Crystal record: In2GaAl2As5 (Cm)

The starting structure is that of InAs (F-43m), with 2/5 of the In replaced by Al and 1/5 of the In replaced by Ga in one ordered arrangement.

Method
Quantum ESPRESSO relaxed the cell in PBEsol, with GBRV 1.5 ultrasoft PBEsol pseudopotentials, cutoffs of 50 Ry for the orbitals and 400 Ry for the density, and Gaussian smearing of 0.02 eV. That geometry also served for the hybrid HSE06@PBE (GPAW). A copy was also relaxed with the machine-learned potential MACE-MPA-0+D3(BJ).

Computing times, on virtual CPUs of a shared server
Method | k-points | One run
PBEsol (Quantum ESPRESSO) | 6×6×6 | 4.7 min on 8 CPUs
HSE06@PBE (GPAW) | 4×4×4 | not given
MACE-MPA-0+D3(BJ) | n/a | under 1 s on 1 CPU
One run is the wall time to compute the 10-atom cell from scratch, at fixed geometry with those k-points, plus any analysis of its bands, orbitals and charges, which differs between methods.

Structure
data_In2GaAl2As5
_symmetry_space_group_name_H-M 'Cm'
_symmetry_Int_Tables_number 8
_cell_length_a 13.684
_cell_length_b 4.126
_cell_length_c 10.096
_cell_angle_alpha 90
_cell_angle_beta 119.52
_cell_angle_gamma 90
loop_
_atom_site_label
_atom_site_fract_x
_atom_site_fract_y
_atom_site_fract_z
Al1 0.799 0 0.9551
Al2 0.0001 0 0.7444
Ga1 0.4007 0 0.3505
As1 0.9861 0 0.9775
As2 0.5938 0 0.3975
As3 0.2007 0 0.819
As4 0.809 0 0.2056
As5 0.4092 0 0.5997
In1 0.5977 0 0.1409
In2 0.2037 0 0.5597

Stability
At 0 K, MACE-MPA-0+D3(BJ) finds no imaginary vibration in a supercell of 80 atoms.

Properties
Band gap (eV): PBEsol gives 0.53, HSE06@PBE gives 1.30
Formation energy (eV/atom): PBEsol gives −0.306, MACE-MPA-0+D3(BJ) gives −0.290
Volume per atom (Å³): PBEsol gives 24.80, MACE-MPA-0+D3(BJ) gives 24.91
Bulk modulus (GPa): MACE-MPA-0+D3(BJ) gives 70

In PBEsol the gap is direct; the valence edge is mainly As p.